Relaxed structures: Zr4Zn2O

In Zr4Zn2O, a fraction x of the Zn atoms was replaced by Cd. Every composition used one cell of 14 atoms with 4 of these sites, and the atoms and the lattice relaxed.

Zr4Zn2O (P-1), relaxed in r2SCAN:
{"group": "P-1", "cell": {"a": 3.384, "b": 5.851, "c": 6.773, "alpha": 77.59, "beta": 75.54, "gamma": 73.2}, "sites": [["O", "1a", 0, 0, 0], ["Zn", "2i", 0.3782, 0.5779, 0.6657], ["Zr", "2i", 0.0972, 0.1569, 0.6486], ["Zr", "2i", 0.3477, 0.2503, 0.0539]]}

Zr4Zn2O (P-1), relaxed in PBEsol:
{"group": "P-1", "cell": {"a": 3.335, "b": 5.793, "c": 6.74, "alpha": 94.15, "beta": 104.32, "gamma": 106.72}, "sites": [["O", "1a", 0, 0, 0], ["Zn", "2i", 0.0425, 0.4201, 0.6651], ["Zr", "2i", 0.2522, 0.1535, 0.3505], ["Zr", "2i", 0.4012, 0.7497, 0.0526]]}

Zr4Zn2O (P-1), relaxed in HSE06:
{"group": "P-1", "cell": {"a": 3.364, "b": 5.861, "c": 6.809, "alpha": 94.1, "beta": 104.28, "gamma": 106.66}, "sites": [["O", "1a", 0, 0, 0], ["Zn", "2i", 0.0431, 0.4212, 0.6656], ["Zr", "2i", 0.2506, 0.152, 0.3491], ["Zr", "2i", 0.4011, 0.7508, 0.0505]]}

Zr4Zn2O (P-1), relaxed in HSE12s:
{"group": "P-1", "cell": {"a": 3.36, "b": 5.87, "c": 6.823, "alpha": 94.2, "beta": 104.23, "gamma": 106.61}, "sites": [["O", "1a", 0, 0, 0], ["Zn", "2i", 0.0432, 0.4213, 0.6656], ["Zr", "2i", 0.2494, 0.1504, 0.3483], ["Zr", "2i", 0.4009, 0.7514, 0.0497]]}

Zr8Zn3CdO2 (P1), relaxed in PBEsol:
14
Lattice="-5.6202 1.6642 -0.0161 -0.0019 6.6506 0.0032 -1.0397 -1.6656 -6.5687" pbc="T T T"
O -1.069 1.662 -6.563
O -1.052 4.983 -6.562
Zr -5.235 1.69 -6.292
Zr -5.228 4.961 -6.305
Cd -3.951 0.009 -4.373
Zn -3.962 3.319 -4.389
Zr -1.489 4.949 -4.278
Zr -1.466 1.696 -4.246
Zr -5.14 1.71 -2.272
Zr -5.167 4.945 -2.288
Zn -2.707 3.362 -2.212
Zn -2.667 6.607 -2.166
Zr -1.454 1.662 -0.376
Zr -1.468 4.986 -0.299

Zr8Zn3CdO2 (P1), relaxed in HSE06:
14
Lattice="-5.6605 1.6818 -0.0078 0 6.7273 0.0068 -1.039 -1.6885 -6.6472" pbc="T T T"
O -1.06 1.679 -6.643
Zr -5.26 1.706 -6.369
Zr -5.255 5.014 -6.37
Cd -3.977 0.021 -4.409
Zn -3.991 3.338 -4.431
Zr -1.52 4.97 -4.362
Zr -1.465 1.744 -4.313
Zr -5.159 1.763 -2.265
Zr -5.209 4.964 -2.299
Zn -2.712 3.406 -2.233
Zn -2.69 6.679 -2.187
Zr -1.455 1.677 -0.366
Zr -1.476 5.043 -0.288
O -0.006 6.723 0.007

Zr8Zn3CdO2 (P1), relaxed in HSE12s:
14
Lattice="-5.6726 1.6789 -0.0117 -0.0001 6.7155 0.0059 -1.0454 -1.6847 -6.6593" pbc="T T T"
O -1.065 1.677 -6.656
O -1.05 5.027 -6.652
Zr -5.279 1.703 -6.388
Zr -5.275 5.006 -6.39
Cd -3.988 0.017 -4.419
Zn -4.001 3.337 -4.442
Zr -1.517 4.967 -4.373
Zr -1.465 1.736 -4.328
Zr -5.183 1.752 -2.271
Zr -5.229 4.963 -2.304
Zn -2.723 3.392 -2.238
Zn -2.697 6.676 -2.193
Zr -1.454 1.676 -0.357
Zr -1.473 5.033 -0.288

Zr4ZnCdO (P-1), relaxed in PBEsol:
{"group": "P-1", "cell": {"a": 5.959, "b": 6.605, "c": 6.95, "alpha": 103.77, "beta": 94.94, "gamma": 106.23}, "sites": [["Cd", "2i", 0.422, 0.2681, 0.6629], ["O", "2i", 0.003, 0.2494, 0.0002], ["Zn", "2i", 0.4116, 0.7759, 0.6731], ["Zr", "2i", 0.1333, 0.8683, 0.346], ["Zr", "2i", 0.1334, 0.3722, 0.3484], ["Zr", "2i", 0.2423, 0.5531, 0.9533], ["Zr", "2i", 0.2497, 0.0513, 0.9656]]}

Zr4ZnCdO (P-1), relaxed in HSE06:
{"group": "P-1", "cell": {"a": 5.987, "b": 6.704, "c": 7.024, "alpha": 103.85, "beta": 94.67, "gamma": 106.49}, "sites": [["Cd", "2i", 0.4182, 0.2681, 0.6615], ["O", "2i", 0.0033, 0.2485, 0.0005], ["Zn", "2i", 0.4117, 0.776, 0.6721], ["Zr", "2i", 0.1339, 0.3753, 0.3451], ["Zr", "2i", 0.136, 0.8639, 0.342], ["Zr", "2i", 0.2416, 0.5543, 0.9529], ["Zr", "2i", 0.2498, 0.051, 0.9646]]}

Zr4ZnCdO (P-1), relaxed in HSE12s:
{"group": "P-1", "cell": {"a": 5.997, "b": 6.688, "c": 7.04, "alpha": 103.79, "beta": 94.76, "gamma": 106.39}, "sites": [["Cd", "2i", 0.419, 0.2691, 0.6616], ["O", "2i", 0.0029, 0.2486, 0.0001], ["Zn", "2i", 0.4117, 0.7748, 0.6721], ["Zr", "2i", 0.1315, 0.3728, 0.3442], ["Zr", "2i", 0.1346, 0.8653, 0.3416], ["Zr", "2i", 0.2413, 0.554, 0.9548], ["Zr", "2i", 0.249, 0.0511, 0.965]]}

Zr8ZnCd3O2 (P1), relaxed in PBEsol:
14
Lattice="-5.8194 1.6424 -0.0453 -0.0049 6.5529 0.004 -1.1097 -1.6414 -6.7723" pbc="T T T"
O -1.137 1.641 -6.763
O -1.125 4.905 -6.762
Zr -5.508 1.638 -6.566
Zr -5.476 4.922 -6.626
Cd -4.148 3.295 -4.581
Cd -4.099 -0.01 -4.526
Zr -1.452 1.611 -4.417
Zr -1.441 4.937 -4.403
Zr -5.478 1.628 -2.383
Zr -5.454 4.933 -2.357
Cd -2.802 3.272 -2.256
Zn -2.769 6.549 -2.234
Zr -1.469 1.614 -0.277
Zr -1.472 4.933 -0.268

Zr8ZnCd3O2 (P1), relaxed in HSE06:
14
Lattice="-5.8205 1.6684 -0.0433 -0.0036 6.6611 0.0048 -1.1075 -1.6695 -6.8587" pbc="T T T"
O -1.131 1.671 -6.851
O -1.115 4.982 -6.85
Zr -5.471 5 -6.694
Zr -5.505 1.664 -6.638
Cd -4.119 -0.013 -4.574
Cd -4.155 3.35 -4.624
Zr -1.473 1.605 -4.514
Zr -1.453 5.047 -4.486
Zr -5.483 1.646 -2.392
Cd -2.787 3.313 -2.293
Zr -5.425 5.025 -2.349
Zn -2.761 6.666 -2.269
Zr -1.462 1.637 -0.282
Zr -1.471 5.02 -0.278

Zr8ZnCd3O2 (P1), relaxed in HSE12s:
14
Lattice="-5.8436 1.6614 -0.0431 -0.0015 6.6405 0.0027 -1.1117 -1.6626 -6.8675" pbc="T T T"
O -1.132 1.666 -6.862
O -1.117 4.97 -6.862
Zr -5.532 1.657 -6.662
Zr -5.497 4.985 -6.712
Cd -4.13 -0.01 -4.582
Cd -4.167 3.333 -4.633
Zr -1.465 1.611 -4.521
Zr -1.446 5.022 -4.496
Zr -5.516 1.641 -2.395
Zr -5.462 5.008 -2.357
Cd -2.801 3.307 -2.293
Zn -2.774 6.644 -2.27
Zr -1.461 1.635 -0.269
Zr -1.465 5.002 -0.266

Zr4Cd2O (P-1), relaxed in r2SCAN:
{"group": "P-1", "cell": {"a": 3.308, "b": 6.168, "c": 7.211, "alpha": 95.65, "beta": 103.25, "gamma": 105.54}, "sites": [["Cd", "2i", 0.0436, 0.417, 0.6707], ["O", "1a", 0, 0, 0], ["Zr", "2i", 0.2323, 0.1197, 0.3451], ["Zr", "2i", 0.3952, 0.759, 0.0308]]}

Zr4Cd2O (P-1), relaxed in PBEsol:
{"group": "P-1", "cell": {"a": 3.263, "b": 6.121, "c": 7.138, "alpha": 95.73, "beta": 103.17, "gamma": 105.38}, "sites": [["Cd", "2i", 0.043, 0.4168, 0.671], ["O", "1a", 0, 0, 0], ["Zr", "2i", 0.2321, 0.1191, 0.3454], ["Zr", "2i", 0.3957, 0.7592, 0.0304]]}

Zr4Cd2O (P-1), relaxed in HSE06:
{"group": "P-1", "cell": {"a": 3.303, "b": 6.168, "c": 7.212, "alpha": 95.65, "beta": 103.23, "gamma": 105.52}, "sites": [["Cd", "2i", 0.044, 0.4171, 0.6711], ["O", "1a", 0, 0, 0], ["Zr", "2i", 0.231, 0.1181, 0.3441], ["Zr", "2i", 0.3958, 0.7615, 0.0302]]}

Zr4Cd2O (P-1), relaxed in HSE12s:
{"group": "P-1", "cell": {"a": 3.3, "b": 6.171, "c": 7.223, "alpha": 95.66, "beta": 103.2, "gamma": 105.5}, "sites": [["Cd", "2i", 0.0436, 0.4168, 0.6708], ["O", "1a", 0, 0, 0], ["Zr", "2i", 0.2301, 0.1176, 0.3426], ["Zr", "2i", 0.3957, 0.7616, 0.0296]]}
